Trigonal AlLaAg2 from first principles

This crystal was modelled from MgLaAg2 (R-3m) by replacing Mg by Al.

How was it computed?
Our DFT code relaxed the cell in PBEsol, with our DFT code's soft PAW datasets, plane waves to 420 eV, Gaussian smearing of 0.1 eV. A copy was also relaxed with the hybrid HSE06 (our DFT code), the machine-learned potential PET-OMAD-S and SCAN+rVV10 (VASP).

Computing times, on virtual CPUs of a shared AMD EPYC server
Method | k-points | One run
PBEsol (our DFT code) | 9×9×9 | 22 s on 1 CPU
SCAN+rVV10 (VASP) | 9×9×9 | not given
r2SCAN (our DFT code) | 9×9×9 | 19 s on 1 CPU
HSE06 (our DFT code) | 7×7×7 | 53 s on 2 CPUs
PET-OMAD-S | n/a | under 1 s on 1 CPU
One run is the wall time to compute the 4-atom cell from scratch, at fixed geometry with those k-points, plus any analysis of its bands, orbitals and charges, which differs between methods.

PBEsol: This metal's phonons change too much with the k-mesh or smearing to give. The Fermi velocity is from interpolated bands, which at times puts it 10 to 20% too low. HSE06 tends to make a metal's bands too wide and its moments too large, so a GGA is often nearer to measurement. SCAN+rVV10 is the meta-GGA SCAN with nonlocal correlation for dispersion forces. The density of states is a broadened average over interpolated bands, and can be 20% or more from the value at the Fermi level itself.

Where are the atoms?
Trigonal, R-3m (No. 166, hexagonal axes), with a = 4.621 Å, c = 14.271 Å
Al 3b (0, 0, 1/2)
Ag 6c (0, 0, 0.2136)
La 3a (0, 0, 0)

What is known of its stability?
At 0 K, PBEsol finds no imaginary vibration at the zone centre, though HSE06 finds it unstable, with imaginary vibration at the zone centre (down to 44i cm⁻¹).

What does the calculation predict?
Property | Method and value
Formation energy (eV/atom) | PBEsol gives −0.293, HSE06 gives −0.319, PET-OMAD-S gives −0.268, SCAN+rVV10 gives −0.362
Volume per atom (Å³) | PBEsol gives 22.00, HSE06 gives 22.84, PET-OMAD-S gives 22.20, SCAN+rVV10 gives 22.46
Bulk modulus (GPa) | PBEsol gives 69, HSE06 gives 64, PET-OMAD-S gives 66
Density of states at E_F (states/eV per atom) | PBEsol gives 0.56, HSE06 gives 0.35, SCAN+rVV10 gives 0.65
Shear modulus (GPa) | PBEsol gives 24, HSE06 gives 25, PET-OMAD-S gives 25
Debye temperature from elasticity (K) | PBEsol gives 220, HSE06 gives 223, PET-OMAD-S gives 222
Mean Fermi velocity (10⁵ m/s) | PBEsol gives 4.9, HSE06 gives 6.9, SCAN+rVV10 gives 4.8

It has no band gap in PBEsol. It has none in HSE06 either.